Relaxed structures: C6H14N4O6

Biaxial strain was applied to C6H14N4O6 in the (100) plane. Positive strain is tensile. The atoms and the rest of the lattice relaxed, so that the only stress is the imposed one.

C6H14N4O6 (P21/c), relaxed in HSE06+D3 (VASP):
{"group": "P2_1/c", "cell": {"a": 5.036, "b": 10.404, "c": 10.166, "beta": 104.28}, "sites": [["C", "4e", 0.0943, 0.0365, 0.464], ["C", "4e", 0.1659, 0.5914, 0.4159], ["C", "4e", 0.444, 0.661, 0.2637], ["H", "4e", 0.0004, 0.6376, 0.4493], ["H", "4e", 0.0824, 0.5151, 0.3445], ["H", "4e", 0.2689, 0.7189, 0.8756], ["H", "4e", 0.307, 0.5492, 0.5044], ["H", "4e", 0.3267, 0.2325, 0.357], ["H", "4e", 0.3494, 0.0097, 0.3444], ["H", "4e", 0.4424, 0.1515, 0.761], ["N", "4e", 0.2965, 0.6883, 0.3522], ["N", "4e", 0.4391, 0.244, 0.7904], ["O", "4e", 0.1207, 0.1528, 0.4731], ["O", "4e", 0.2156, 0.5389, 0.8954], ["O", "4e", 0.4698, 0.5445, 0.2302]]}

C6H14N4O6 (P21/c), relaxed in rVV10 (our DFT code):
{"group": "P2_1/c", "cell": {"a": 5.039, "b": 10.432, "c": 10.122, "beta": 105.93}, "sites": [["C", "4e", 0.0943, 0.0364, 0.4641], ["C", "4e", 0.1637, 0.5883, 0.4191], ["C", "4e", 0.4396, 0.6579, 0.2647], ["H", "4e", 0.0063, 0.1345, 0.0513], ["H", "4e", 0.0832, 0.5102, 0.3469], ["H", "4e", 0.2681, 0.7207, 0.8783], ["H", "4e", 0.3077, 0.5484, 0.512], ["H", "4e", 0.3311, 0.2295, 0.3567], ["H", "4e", 0.349, 0.0075, 0.3453], ["H", "4e", 0.4413, 0.1535, 0.7587], ["N", "4e", 0.2949, 0.6857, 0.3548], ["N", "4e", 0.4441, 0.2464, 0.7902], ["O", "4e", 0.1237, 0.1534, 0.4725], ["O", "4e", 0.2143, 0.5413, 0.8951], ["O", "4e", 0.4624, 0.5404, 0.2298]]}

C6H14N4O6 (P21/c), relaxed in r2SCAN+D3(BJ) (our DFT code):
{"group": "P2_1/c", "cell": {"a": 4.958, "b": 10.492, "c": 10.056, "beta": 105.54}, "sites": [["C", "4e", 0.0966, 0.036, 0.4647], ["C", "4e", 0.1609, 0.5892, 0.4196], ["C", "4e", 0.4366, 0.6581, 0.2643], ["H", "4e", 0.0126, 0.1339, 0.0513], ["H", "4e", 0.0827, 0.512, 0.3475], ["H", "4e", 0.2696, 0.7223, 0.8805], ["H", "4e", 0.3047, 0.5502, 0.5125], ["H", "4e", 0.3322, 0.2295, 0.3567], ["H", "4e", 0.3535, 0.0089, 0.3466], ["H", "4e", 0.438, 0.1566, 0.7551], ["N", "4e", 0.2932, 0.6856, 0.3557], ["N", "4e", 0.4461, 0.247, 0.7902], ["O", "4e", 0.127, 0.1511, 0.4748], ["O", "4e", 0.2178, 0.5398, 0.8957], ["O", "4e", 0.4565, 0.5431, 0.228]]}

C6H14N4O6 (P21/c), +1.5% biaxial strain in the (100) plane, relaxed in HSE06+D3 (VASP):
{"group": "P2_1/c", "cell": {"a": 4.931, "b": 10.557, "c": 10.316, "beta": 103.93}, "sites": [["C", "4e", 0.0946, 0.0363, 0.4635], ["C", "4e", 0.1632, 0.5948, 0.4178], ["C", "4e", 0.4432, 0.6624, 0.2651], ["H", "4e", 0.0053, 0.1402, 0.0485], ["H", "4e", 0.0781, 0.5192, 0.3483], ["H", "4e", 0.2676, 0.7183, 0.8763], ["H", "4e", 0.3084, 0.5538, 0.5046], ["H", "4e", 0.3261, 0.2324, 0.3562], ["H", "4e", 0.3488, 0.0112, 0.3424], ["H", "4e", 0.44, 0.1532, 0.7601], ["N", "4e", 0.2947, 0.6901, 0.3535], ["N", "4e", 0.4384, 0.2442, 0.7894], ["O", "4e", 0.1225, 0.1508, 0.4735], ["O", "4e", 0.2149, 0.5375, 0.8936], ["O", "4e", 0.4684, 0.5475, 0.2324]]}

C6H14N4O6 (P21/c), +1.5% biaxial strain in the (100) plane, relaxed in rVV10 (our DFT code):
{"group": "P2_1/c", "cell": {"a": 4.934, "b": 10.591, "c": 10.271, "beta": 105.57}, "sites": [["C", "4e", 0.095, 0.0361, 0.4639], ["C", "4e", 0.1601, 0.5925, 0.4206], ["C", "4e", 0.4372, 0.6597, 0.2653], ["H", "4e", 0.0116, 0.138, 0.0484], ["H", "4e", 0.0764, 0.5153, 0.3503], ["H", "4e", 0.2654, 0.7196, 0.878], ["H", "4e", 0.3094, 0.5535, 0.511], ["H", "4e", 0.3309, 0.2296, 0.3562], ["H", "4e", 0.3496, 0.0092, 0.3439], ["H", "4e", 0.4389, 0.1549, 0.7579], ["N", "4e", 0.291, 0.6881, 0.3549], ["N", "4e", 0.4449, 0.2462, 0.7901], ["O", "4e", 0.1268, 0.1512, 0.4736], ["O", "4e", 0.2143, 0.5398, 0.8936], ["O", "4e", 0.4592, 0.5439, 0.2312]]}

C6H14N4O6 (P21/c), +1.5% biaxial strain in the (100) plane, relaxed in r2SCAN+D3(BJ) (our DFT code):
{"group": "P2_1/c", "cell": {"a": 4.862, "b": 10.659, "c": 10.198, "beta": 105.14}, "sites": [["C", "4e", 0.0974, 0.0357, 0.4644], ["C", "4e", 0.158, 0.5932, 0.4215], ["C", "4e", 0.4345, 0.6597, 0.265], ["H", "4e", 0.0163, 0.1375, 0.0476], ["H", "4e", 0.0757, 0.5171, 0.3512], ["H", "4e", 0.2675, 0.7215, 0.8804], ["H", "4e", 0.307, 0.5548, 0.5118], ["H", "4e", 0.3325, 0.2295, 0.3564], ["H", "4e", 0.3537, 0.0105, 0.345], ["H", "4e", 0.4355, 0.1583, 0.7543], ["N", "4e", 0.29, 0.6877, 0.3561], ["N", "4e", 0.4468, 0.247, 0.7899], ["O", "4e", 0.1307, 0.1488, 0.476], ["O", "4e", 0.2172, 0.5383, 0.8939], ["O", "4e", 0.4535, 0.5464, 0.2294]]}

C6H14N4O6 (P21/c), +3% biaxial strain in the (100) plane, relaxed in HSE06+D3 (VASP):
{"group": "P2_1/c", "cell": {"a": 4.833, "b": 10.713, "c": 10.471, "beta": 103.56}, "sites": [["C", "4e", 0.0946, 0.0359, 0.463], ["C", "4e", 0.1625, 0.5979, 0.4202], ["C", "4e", 0.443, 0.6631, 0.2664], ["H", "4e", 0.0107, 0.1424, 0.0469], ["H", "4e", 0.0782, 0.5221, 0.3533], ["H", "4e", 0.2676, 0.7183, 0.8768], ["H", "4e", 0.3115, 0.5595, 0.5061], ["H", "4e", 0.324, 0.2314, 0.3551], ["H", "4e", 0.3475, 0.0122, 0.3405], ["H", "4e", 0.4352, 0.1556, 0.7586], ["N", "4e", 0.2938, 0.6913, 0.3546], ["N", "4e", 0.437, 0.245, 0.7885], ["O", "4e", 0.1239, 0.1487, 0.4735], ["O", "4e", 0.2137, 0.5364, 0.8919], ["O", "4e", 0.4673, 0.5498, 0.2343]]}

C6H14N4O6 (P21/c), +3% biaxial strain in the (100) plane, relaxed in rVV10 (our DFT code):
{"group": "P2_1/c", "cell": {"a": 4.837, "b": 10.748, "c": 10.423, "beta": 105.15}, "sites": [["C", "4e", 0.0949, 0.0359, 0.4632], ["C", "4e", 0.1582, 0.5963, 0.4226], ["C", "4e", 0.4373, 0.6613, 0.2668], ["H", "4e", 0.0165, 0.1412, 0.0462], ["H", "4e", 0.0731, 0.5198, 0.3544], ["H", "4e", 0.2649, 0.7187, 0.8786], ["H", "4e", 0.3115, 0.5586, 0.5113], ["H", "4e", 0.3288, 0.2298, 0.355], ["H", "4e", 0.3485, 0.0108, 0.3418], ["H", "4e", 0.4356, 0.1563, 0.7569], ["N", "4e", 0.2899, 0.6901, 0.3561], ["N", "4e", 0.4434, 0.246, 0.789], ["O", "4e", 0.1277, 0.1493, 0.4734], ["O", "4e", 0.2137, 0.5385, 0.892], ["O", "4e", 0.4591, 0.5471, 0.2337]]}

C6H14N4O6 (P21/c), +3% biaxial strain in the (100) plane, relaxed in r2SCAN+D3(BJ) (our DFT code):
{"group": "P2_1/c", "cell": {"a": 4.77, "b": 10.816, "c": 10.35, "beta": 104.57}, "sites": [["C", "4e", 0.0977, 0.0356, 0.4641], ["C", "4e", 0.1553, 0.5967, 0.4232], ["C", "4e", 0.4332, 0.6613, 0.2662], ["H", "4e", 0.0214, 0.1403, 0.045], ["H", "4e", 0.0712, 0.5215, 0.3547], ["H", "4e", 0.2669, 0.7209, 0.8813], ["H", "4e", 0.308, 0.5592, 0.5113], ["H", "4e", 0.3307, 0.2296, 0.3551], ["H", "4e", 0.3535, 0.0122, 0.3433], ["H", "4e", 0.431, 0.1599, 0.7527], ["N", "4e", 0.288, 0.6895, 0.3572], ["N", "4e", 0.4467, 0.2468, 0.789], ["O", "4e", 0.1325, 0.1469, 0.4765], ["O", "4e", 0.2168, 0.5367, 0.8923], ["O", "4e", 0.4512, 0.5497, 0.2312]]}

C6H14N4O6 (P21/c), +4.5% biaxial strain in the (100) plane, relaxed in HSE06+D3 (VASP):
{"group": "P2_1/c", "cell": {"a": 4.735, "b": 10.869, "c": 10.628, "beta": 102.98}, "sites": [["C", "4e", 0.0943, 0.0358, 0.4624], ["C", "4e", 0.1622, 0.6012, 0.4231], ["C", "4e", 0.4435, 0.6642, 0.2682], ["H", "4e", 0.0147, 0.1448, 0.044], ["H", "4e", 0.0775, 0.5258, 0.3582], ["H", "4e", 0.2683, 0.7179, 0.8782], ["H", "4e", 0.3148, 0.5642, 0.5072], ["H", "4e", 0.3224, 0.2309, 0.3542], ["H", "4e", 0.3465, 0.0137, 0.3385], ["H", "4e", 0.4321, 0.1574, 0.7578], ["N", "4e", 0.2944, 0.6928, 0.3567], ["N", "4e", 0.436, 0.2454, 0.7877], ["O", "4e", 0.1238, 0.1469, 0.4731], ["O", "4e", 0.2131, 0.535, 0.8904], ["O", "4e", 0.4671, 0.5525, 0.2369]]}

C6H14N4O6 (P21/c), +4.5% biaxial strain in the (100) plane, relaxed in rVV10 (our DFT code):
{"group": "P2_1/c", "cell": {"a": 4.739, "b": 10.904, "c": 10.577, "beta": 104.53}, "sites": [["C", "4e", 0.0951, 0.0356, 0.4627], ["C", "4e", 0.158, 0.5999, 0.4257], ["C", "4e", 0.4368, 0.6625, 0.2683], ["H", "4e", 0.0185, 0.1443, 0.0418], ["H", "4e", 0.0699, 0.5242, 0.3595], ["H", "4e", 0.2653, 0.7181, 0.8798], ["H", "4e", 0.3158, 0.563, 0.5119], ["H", "4e", 0.328, 0.2292, 0.3544], ["H", "4e", 0.3484, 0.012, 0.34], ["H", "4e", 0.4329, 0.1582, 0.7564], ["N", "4e", 0.2898, 0.6918, 0.358], ["N", "4e", 0.444, 0.2464, 0.7886], ["O", "4e", 0.1286, 0.1473, 0.4732], ["O", "4e", 0.2138, 0.5372, 0.8907], ["O", "4e", 0.4578, 0.5499, 0.2362]]}

C6H14N4O6 (P21/c), +4.5% biaxial strain in the (100) plane, relaxed in r2SCAN+D3(BJ) (our DFT code):
{"group": "P2_1/c", "cell": {"a": 4.677, "b": 10.974, "c": 10.504, "beta": 103.92}, "sites": [["C", "4e", 0.0973, 0.0356, 0.4633], ["C", "4e", 0.1546, 0.6004, 0.4261], ["C", "4e", 0.4339, 0.6631, 0.2682], ["H", "4e", 0.023, 0.1437, 0.0405], ["H", "4e", 0.0664, 0.5265, 0.3592], ["H", "4e", 0.2672, 0.7199, 0.8827], ["H", "4e", 0.3116, 0.5631, 0.5113], ["H", "4e", 0.328, 0.2298, 0.3536], ["H", "4e", 0.3527, 0.0141, 0.341], ["H", "4e", 0.4275, 0.161, 0.7519], ["N", "4e", 0.2883, 0.6916, 0.3593], ["N", "4e", 0.4455, 0.2465, 0.7879], ["O", "4e", 0.1313, 0.1453, 0.4757], ["O", "4e", 0.2169, 0.535, 0.8908], ["O", "4e", 0.4514, 0.553, 0.2341]]}

C6H14N4O6 (P21/c), +4.5% biaxial strain in the (100) plane, other dimensions held, relaxed in HSE06+D3 (VASP):
{"group": "P2_1/c", "cell": {"a": 5.054, "b": 10.869, "c": 10.622, "beta": 104.93}, "sites": [["C", "4e", 0.0927, 0.035, 0.4648], ["C", "4e", 0.1794, 0.5973, 0.4088], ["C", "4e", 0.4569, 0.6594, 0.261], ["H", "4e", 0.0083, 0.6418, 0.4349], ["H", "4e", 0.1027, 0.5213, 0.3427], ["H", "4e", 0.2907, 0.7232, 0.8687], ["H", "4e", 0.3172, 0.5608, 0.4976], ["H", "4e", 0.3182, 0.2293, 0.3548], ["H", "4e", 0.334, 0.0096, 0.3482], ["H", "4e", 0.4317, 0.1607, 0.7615], ["N", "4e", 0.3116, 0.6877, 0.346], ["N", "4e", 0.4279, 0.2488, 0.7906], ["O", "4e", 0.1219, 0.146, 0.4742], ["O", "4e", 0.2085, 0.5374, 0.8968], ["O", "4e", 0.4826, 0.5484, 0.2293]]}

C6H14N4O6 (P21/c), +4.5% biaxial strain in the (100) plane, other dimensions held, relaxed in rVV10 (our DFT code):
{"group": "P2_1/c", "cell": {"a": 5.054, "b": 10.904, "c": 10.579, "beta": 106.61}, "sites": [["C", "4e", 0.0931, 0.035, 0.4651], ["C", "4e", 0.1774, 0.5977, 0.4114], ["C", "4e", 0.4513, 0.6587, 0.2608], ["H", "4e", 0.0086, 0.6435, 0.4385], ["H", "4e", 0.0948, 0.5217, 0.344], ["H", "4e", 0.2891, 0.7219, 0.8697], ["H", "4e", 0.3222, 0.5608, 0.5018], ["H", "4e", 0.3224, 0.2278, 0.3555], ["H", "4e", 0.3346, 0.0086, 0.3493], ["H", "4e", 0.4298, 0.1607, 0.7606], ["N", "4e", 0.3086, 0.6882, 0.347], ["N", "4e", 0.434, 0.2491, 0.7922], ["O", "4e", 0.1261, 0.1465, 0.4745], ["O", "4e", 0.2077, 0.5394, 0.8964], ["O", "4e", 0.4732, 0.5467, 0.2283]]}

C6H14N4O6 (P21/c), +4.5% biaxial strain in the (100) plane, other dimensions held, relaxed in r2SCAN+D3(BJ) (our DFT code):
{"group": "P2_1/c", "cell": {"a": 4.972, "b": 10.974, "c": 10.502, "beta": 106.22}, "sites": [["C", "4e", 0.0961, 0.0346, 0.466], ["C", "4e", 0.174, 0.5973, 0.4117], ["C", "4e", 0.4471, 0.658, 0.2597], ["H", "4e", 0.0013, 0.6416, 0.4379], ["H", "4e", 0.0939, 0.5222, 0.3442], ["H", "4e", 0.292, 0.7248, 0.8723], ["H", "4e", 0.3183, 0.5614, 0.5022], ["H", "4e", 0.3242, 0.2266, 0.3561], ["H", "4e", 0.3402, 0.0096, 0.3511], ["H", "4e", 0.4233, 0.1651, 0.7564], ["N", "4e", 0.3066, 0.6868, 0.3477], ["N", "4e", 0.4364, 0.2492, 0.2925], ["O", "4e", 0.1323, 0.144, 0.478], ["O", "4e", 0.2107, 0.5378, 0.8969], ["O", "4e", 0.4647, 0.5485, 0.225]]}
